Computed properties of SrCaSi (F-43m)

The starting structure is a calculated one from the Open Quantum Materials Database.

r2SCAN: meta-GGA DFT (VASP), gave the structure
HSE06: hybrid DFT (VASP), relaxed for itself

Computing times, on virtual CPUs of a shared Intel Xeon server
Method | k-points | One run
r2SCAN (VASP) | 7×7×7 | not given
GLLB-SC (GPAW) | 7×7×7 | 39 s on 1 CPU
OFR2 (VASP) | 7×7×7 | not given
PBEsol0 (VASP) | 3×3×3 | not given
HSE06 (VASP) | 3×3×3 | not given
RPA@r2SCAN (VASP) | n/a | not given
One run is the wall time to compute the 3-atom cell from scratch, at fixed geometry with those k-points, plus any analysis of its bands, orbitals and charges, which differs between methods. Semilocal runs correct the energies, forces and stresses of PBEsol0 (VASP) and HSE06 (VASP) for a coarse k-mesh, and a single run's time leaves them out. The RPA's time for a cell covers about twenty starts of its program, on the primitive cell and several k-meshes, which count as one run.

A mobility here is the drift mobility that phonons alone allow, with no impurities, defects or alloy disorder; a Hall mobility can be 0.6 to 2 times that. It is from the Boltzmann equation at the r2SCAN geometry, with bands fitted to a separate HSE06 run and spin–orbit coupling added. The phonons and couplings are PBEsol's, as the program for them takes no meta-GGA. The phonons are adjusted to match the speeds of sound and zone-centre vibrations of r2SCAN (VASP), and PBEsol's permittivity is lowered by a rule tuned to measured ones. In tests with r2SCAN the mobility was 0.7 to 1.2 times the highest measured one for the purest crystals (Si, Ge, GaAs and InP). Across 33 crystals this ratio was typically 1.3, as it was with PBEsol, and between 0.8 and 5 in four cases out of five. A change of under about 10% can be numerical. The HSE06 k-mesh is coarse, which can put its gap about 0.05 eV off.

data_SrCaSi
_symmetry_space_group_name_H-M 'F-43m'
_symmetry_Int_Tables_number 216
_cell_length_a 7.408
_cell_length_b 7.408
_cell_length_c 7.408
_cell_angle_alpha 90
_cell_angle_beta 90
_cell_angle_gamma 90
loop_
_atom_site_label
_atom_site_fract_x
_atom_site_fract_y
_atom_site_fract_z
Si1 0.25 0.25 0.25
Ca1 0 0 0.5
Sr1 0 0 0

At 0 K, r2SCAN finds no imaginary vibration at the zone centre. The RPA's numerical error is about 5 meV per atom in a crystal with a clear gap and 15 in one without, or at times three times that, so it doesn't resolve smaller differences. In RPA@r2SCAN (VASP), at the r2SCAN geometry, this crystal's formation energy from the elements is −0.449 eV/atom.

Band gap (eV): r2SCAN gives 0.66, HSE06 gives 0.92
Formation energy (eV/atom): r2SCAN gives −0.484, HSE06 gives −0.417
Volume per atom (Å³): r2SCAN gives 33.88, HSE06 gives 33.86
Electron mobility at 300 K (mean over directions), in cm²/(V s): r2SCAN gives 87.5

In r2SCAN the gap is direct; the valence edge is mainly Si p; the conduction edge is mainly Ca d and Sr d. GLLB-SC in the program GPAW disagrees on the band gap, giving 1.43 eV. LDA in the program GPAW disagrees on the band gap, giving 0.31 eV.